Fe2RhCo (P4/mmm)

The starting structure is that of FeRh (Pm-3m), with half of the Rh replaced by Co in one ordered arrangement.

Method
PBEsol: plane-wave DFT (GPAW), gave the structure

Computing times, on virtual CPUs of a shared server
Method | k-points | One run
PBEsol (GPAW) | 13×13×6 | 4.1 min on 4 CPUs
One run is the wall time to compute the 4-atom cell from scratch, at fixed geometry with those k-points, plus any analysis of its bands, orbitals and charges, which differs between methods.

The density of states is a broadened average over interpolated bands, and can be 20% or more from the value at the Fermi level itself. The Fermi velocity is from interpolated bands, which at times puts it 10 to 20% too low. Bulk Fe2RhCo was computed with parallel spins. At its relaxed geometry under PBEsol, one antiparallel start ends within 15 meV per magnetic atom, so the true order is left open.

Structure
{"space_group": "P4/mmm (No. 123)", "abc_angstrom": [2.885, 2.885, 5.816], "angles": [90, 90, 90], "sites": [["Fe", "2g", 0, 0, 0.2324], ["Co", "1c", 0.5, 0.5, 0], ["Rh", "1d", 0.5, 0.5, 0.5]]}

Properties
Formation energy (eV/atom): PBEsol gives −0.002
Spin moment per atom (μB): PBEsol gives 2.14
Volume per atom (Å³): PBEsol gives 12.10
Bulk modulus (GPa): PBEsol gives 223
Density of states at E_F (states/eV per atom): PBEsol gives 0.81
Shear modulus (GPa): PBEsol gives 92
Debye temperature from elasticity (K): PBEsol gives 454
Highest phonon at Γ (cm⁻¹): PBEsol gives 273
Mean Fermi velocity (10⁵ m/s): PBEsol gives 2.9

It has no band gap in PBEsol, and the states at the Fermi level are mainly Fe d. The machine-learned potential SevenNet-l3i5 has no result, as it relaxes the parent to another structure.

Stability
At 0 K, PBEsol finds no imaginary vibration at the zone centre.